Relaxed structures: InGaN2

One point defect at a time was put into InGaN2: Ga vacancy (site 1 of 2); H interstitial. The perfect cell has 32 atoms. Its lattice was held, and the atoms relaxed.

InGaN2 (Pc), relaxed in r2SCAN:
{"group": "Pc", "cell": {"a": 6.441, "b": 5.802, "c": 6.379, "beta": 116.41}, "sites": [["Ga", "2a", 0.5055, 0.4176, 0.4956], ["Ga", "2a", 0.7435, 0.0797, 0.2478], ["In", "2a", 0.2579, 0.086, 0.7517], ["In", "2a", 0.991, 0.4147, 0.0008], ["N", "2a", 0.2088, 0.4326, 0.8287], ["N", "2a", 0.4654, 0.0997, 0.5672], ["N", "2a", 0.6707, 0.4038, 0.2911], ["N", "2a", 0.9171, 0.0639, 0.0571]]}

InGaN2 (Pc), relaxed in PBEsol:
{"group": "Pc", "cell": {"a": 6.433, "b": 5.794, "c": 6.374, "beta": 116.48}, "sites": [["Ga", "2a", 0.5058, 0.4177, 0.4958], ["Ga", "2a", 0.7437, 0.08, 0.2481], ["In", "2a", 0.2576, 0.0858, 0.7511], ["In", "2a", 0.9914, 0.4146, 0.0006], ["N", "2a", 0.2086, 0.432, 0.8284], ["N", "2a", 0.4649, 0.0994, 0.5669], ["N", "2a", 0.6708, 0.4041, 0.2917], ["N", "2a", 0.9172, 0.0644, 0.0573]]}

InGaN2 (Pc), relaxed in r2SCAN+D3(BJ)-ATM:
{"group": "Pc", "cell": {"a": 6.427, "b": 5.789, "c": 6.364, "beta": 116.4}, "sites": [["Ga", "2a", 0.5056, 0.4177, 0.4954], ["Ga", "2a", 0.7436, 0.0797, 0.2479], ["In", "2a", 0.2579, 0.086, 0.7517], ["In", "2a", 0.9908, 0.4146, 0.0008], ["N", "2a", 0.2088, 0.4326, 0.8288], ["N", "2a", 0.4655, 0.0997, 0.5673], ["N", "2a", 0.6707, 0.4038, 0.2909], ["N", "2a", 0.9172, 0.0637, 0.0572]]}

A neutral Ga vacancy (site 1 of 2) in InGaN2 (Pc), 32-atom cell, spin-polarized, relaxed in r2SCAN:
31
Lattice="3.5873 0 5.7234 -2.8533 5.8018 5.7056 -2.8533 -5.8018 5.7056" pbc="T T T"
In -0.434 0.548 4.335
N -1.03 -3.312 4.75
N -1.156 2.468 4.682
Ga 0.404 -2.425 5.672
N 2.879 0.357 6.041
N -0.048 -0.588 6.109
In -1.907 -0.499 7.14
Ga 1.244 0.422 7.132
In -1.945 5.261 7.17
N 0.664 -3.465 7.331
N -2.454 -2.51 7.564
N 0.641 2.202 7.633
N -2.49 3.274 7.621
Ga -0.995 -3.404 8.449
In 2.047 -2.41 8.627
Ga -1.057 2.417 8.583
N -1.468 -5.215 8.945
N 1.52 -0.338 8.916
N -1.5 0.563 8.955
N -0.443 -2.319 9.963
Ga -0.165 -0.402 9.962
In -3.353 0.48 9.985
Ga -0.203 5.338 9.975
N -0.822 3.476 10.239
In 0.638 -3.415 11.439
In 0.628 2.419 11.462
N -2.981 -0.387 11.849
N 0.04 0.359 11.752
Ga -1.596 0.459 12.837
In -0.741 -2.37 14.279
N -1.4 -0.361 14.598

A neutral Ga vacancy (site 1 of 2) in InGaN2 (Pc), 32-atom cell, spin-polarized, relaxed in PBEsol:
31
Lattice="3.5789 0 5.7125 -2.854 5.7941 5.6994 -2.854 -5.7941 5.6994" pbc="T T T"
In -0.434 0.551 4.33
N -1.027 -3.314 4.746
N -1.164 2.463 4.677
Ga 0.403 -2.419 5.664
N 2.872 0.36 6.033
N -0.056 -0.584 6.101
In -1.916 -0.498 7.131
Ga 1.235 0.436 7.122
In -1.94 5.259 7.155
N 0.657 -3.461 7.316
N -2.462 -2.504 7.557
N 0.625 2.205 7.614
N -2.502 3.276 7.618
Ga -0.998 -3.395 8.441
In 2.025 -2.407 8.621
Ga -1.057 2.415 8.569
N -1.474 -5.206 8.935
N 1.517 -0.328 8.903
N -1.508 0.56 8.942
N -0.409 -2.319 9.933
Ga -0.169 -0.406 9.948
In -3.355 0.467 9.982
Ga -0.207 5.332 9.963
N -0.828 3.473 10.227
In 0.63 -3.409 11.422
In 0.618 2.417 11.448
N 0.03 0.361 11.736
N -2.983 -0.411 11.83
Ga -1.614 0.451 12.815
In -0.763 -2.377 14.254
N -1.407 -0.364 14.579

A neutral Ga vacancy (site 1 of 2) in InGaN2 (Pc), 32-atom cell, spin-polarized, relaxed in r2SCAN+D3(BJ)-ATM:
31
Lattice="3.5808 0 5.711 -2.846 5.7888 5.6919 -2.846 -5.7888 5.6919" pbc="T T T"
In -0.434 0.554 4.327
N -1.031 -3.305 4.74
N -1.132 2.478 4.687
Ga 0.404 -2.421 5.657
N 2.874 0.353 6.028
N -0.046 -0.588 6.093
In -1.902 -0.499 7.122
Ga 1.242 0.42 7.115
In -1.939 5.247 7.152
N 0.663 -3.459 7.312
N -2.449 -2.505 7.546
N 0.642 2.2 7.611
N -2.486 3.265 7.605
Ga -0.993 -3.399 8.426
In 2.042 -2.405 8.607
Ga -1.054 2.413 8.56
N -1.464 -5.204 8.923
N 1.518 -0.335 8.897
N -1.495 0.563 8.933
N -0.447 -2.314 9.94
Ga -0.163 -0.399 9.939
In -3.345 0.477 9.961
Ga -0.202 5.325 9.951
N -0.816 3.466 10.214
In 0.633 -3.408 11.414
In 0.635 2.415 11.432
N 0.044 0.358 11.724
N -2.969 -0.395 11.82
Ga -1.589 0.455 12.807
In -0.735 -2.367 14.254
N -1.395 -0.36 14.564

A neutral H interstitial in InGaN2 (Pc), 32-atom cell, relaxed in r2SCAN:
33
Lattice="3.5873 0 5.7234 -2.8533 5.8018 5.7056 -2.8533 -5.8018 5.7056" pbc="T T T"
N 1.394 0.555 3.209
In -0.483 0.503 4.225
N -1.042 2.516 4.64
N -1.049 -3.297 4.767
Ga 0.431 -2.436 5.659
N -0.025 -0.59 6.025
N 2.902 0.367 6.035
In -1.868 -0.413 7.05
Ga 1.233 0.426 7.088
In -1.896 5.274 7.112
N 0.695 -3.485 7.333
N 0.566 2.285 7.286
N -2.458 3.273 7.556
N -2.351 -2.436 7.705
Ga -0.853 -3.475 8.526
Ga -1.051 2.395 8.514
In 2.118 -2.413 8.584
H -2.437 -2.077 8.666
N 1.456 -0.382 8.857
N -1.498 0.557 8.922
Ga -0.195 -0.474 9.936
In -3.36 0.489 9.98
Ga -0.201 5.33 9.969
N -0.782 -2.364 10.199
N -0.787 3.447 10.187
Ga -2.463 -2.442 11.329
In 0.666 2.396 11.403
In 0.647 -3.4 11.451
N 0.037 0.352 11.696
N -2.891 -0.605 11.768
Ga -1.603 0.432 12.786
In -0.966 -2.437 14.239
N -1.399 -0.376 14.566

A neutral H interstitial in InGaN2 (Pc), 32-atom cell, relaxed in PBEsol:
33
Lattice="3.5789 0 5.7125 -2.854 5.7941 5.6994 -2.854 -5.7941 5.6994" pbc="T T T"
N 1.386 0.548 3.201
In -0.487 0.499 4.215
N -1.048 2.506 4.632
N -1.054 -3.298 4.758
Ga 0.426 -2.434 5.65
N -0.033 -0.588 6.013
N 2.893 0.37 6.024
In -1.874 -0.412 7.035
Ga 1.225 0.427 7.077
In -1.901 5.268 7.098
N 0.688 -3.481 7.322
N 0.557 2.283 7.277
N -2.463 3.272 7.544
N -2.36 -2.42 7.716
Ga -0.859 -3.476 8.513
Ga -1.054 2.394 8.502
In 2.11 -2.411 8.568
H -2.404 -2.049 8.696
N 1.446 -0.386 8.843
N -1.505 0.556 8.905
Ga -0.203 -0.475 9.92
In -3.364 0.485 9.961
Ga -0.206 5.318 9.954
N -0.793 -2.362 10.184
N -0.797 3.44 10.176
Ga -2.47 -2.441 11.315
In 0.64 -3.392 11.436
In 0.658 2.392 11.383
N -2.9 -0.603 11.749
N 0.026 0.355 11.677
Ga -1.611 0.431 12.768
In -0.959 -2.437 14.21
N -1.409 -0.381 14.545

A neutral H interstitial in InGaN2 (Pc), 32-atom cell, relaxed in r2SCAN+D3(BJ)-ATM:
33
Lattice="3.5808 0 5.711 -2.846 5.7888 5.6919 -2.846 -5.7888 5.6919" pbc="T T T"
N 1.392 0.553 3.202
In -0.482 0.501 4.215
N -1.04 2.51 4.629
N -1.046 -3.29 4.758
Ga 0.433 -2.431 5.645
N -0.023 -0.589 6.011
N 2.897 0.366 6.021
In -1.864 -0.411 7.032
Ga 1.232 0.424 7.072
In -1.891 5.262 7.095
N 0.696 -3.477 7.315
N 0.566 2.279 7.268
N -2.452 3.265 7.538
N -2.347 -2.429 7.692
Ga -0.85 -3.467 8.506
Ga -1.046 2.389 8.493
In 2.114 -2.408 8.566
H -2.425 -2.066 8.652
N 1.454 -0.381 8.837
N -1.493 0.556 8.901
Ga -0.193 -0.474 9.913
Ga -0.198 5.317 9.946
In -3.351 0.488 9.956
N -0.778 -2.36 10.174
N -0.783 3.439 10.162
Ga -2.455 -2.437 11.302
In 0.647 -3.39 11.428
In 0.666 2.39 11.376
N -2.882 -0.604 11.74
N 0.039 0.351 11.669
Ga -1.597 0.431 12.756
In -0.959 -2.432 14.204
N -1.393 -0.375 14.533
